Crystal record: Fe2Ni2Tl2TeS3 (C2)

This crystal was built from FeNiTlS2 (I-4m2; itself made from Ni2TlS2 by substitution) by replacing 25% of the S by Te in an ordered pattern.

Method
PBEsol: plane-wave DFT (VASP), gave the structure
PET-OMat-S: machine-learned potential, relaxed for itself

Computing times, on virtual CPUs of a shared server
Method | k-points | One run
PBEsol (VASP) | 6×6×6 | 3.1 min on 8 CPUs
PET-OMat-S | n/a | under 1 s on 1 CPU
One run is the wall time to compute the 10-atom cell from scratch, at fixed geometry with those k-points, plus any analysis of its bands, orbitals and charges, which differs between methods.

The formation energy's elemental references include the S8 molecule. Bulk Fe2Ni2Tl2TeS3 was computed with parallel spins. At its relaxed geometry under PBEsol, one antiparallel start ends about 160 meV per magnetic atom lower, so the moment, gap and stability given are not the ground state's.

Properties
Property | Method and value
Formation energy (eV/atom) | PBEsol gives −0.328, PET-OMat-S gives −0.294
Spin moment per atom (μB) | PBEsol gives 0.41
Volume per atom (Å³) | PBEsol gives 18.86, PET-OMat-S gives 20.37
Bulk modulus (GPa) | PET-OMat-S gives 43

It has no band gap in PBEsol, and the states at the Fermi level are mainly Fe d and Ni d.

Stability
At 0 K, PET-OMat-S finds a vibration that is very soft or unstable. Its PBEsol energy of mixing from FeNiTlS2 and FeNiTlTe2 in the I-4m2 structure is +3 meV/atom.

Structure
Monoclinic, C2 (No. 5), with a = 5.294 Å, b = 13.438 Å, c = 5.302 Å, β = 90.3°
Te 2a (0, 0.3626, 0)
S 2b (0, 0.8297, 1/2), 2b (0, 0.1525, 1/2), 2a (0, 0.6554, 0)
Fe 4c (0.257, 0.2402, 0.742)
Ni 4c (0.254, 0.2397, 0.255)
Tl 2a (0, 0.0214, 0), 2b (0, 0.5185, 1/2)